Relaxed structures: Ga3PO7

In Ga3PO7, every Ga atom was replaced by Sc or Fe. Each began in the structure of Ga3PO7, and the atoms and the lattice relaxed within its symmetry.

Sc3PO7 (R3m), relaxed in PBEsol (VASP):
{"group": "R3m", "cell": {"a": 8.305, "c": 7.205}, "sites": [["O", "3a", 0, 0, 0.8963], ["O", "9b", 0.082, 0.541, 0.2778], ["O", "9b", 0.1018, 0.2037, 0.1817], ["P", "3a", 0, 0, 0.1161], ["Sc", "9b", 0.2018, 0.4036, 0.3802]]}

Sc3PO7 (R3m), held on the lattice of Ga3PO7, relaxed in PBEsol (VASP):
{"group": "R3m", "cell": {"a": 7.922, "c": 6.752}, "sites": [["O", "3a", 0, 0, 0.8802], ["O", "9b", 0.0674, 0.5337, 0.2941], ["O", "9b", 0.106, 0.2121, 0.1692], ["P", "3a", 0, 0, 0.1074], ["Sc", "9b", 0.2003, 0.4006, 0.3847]]}
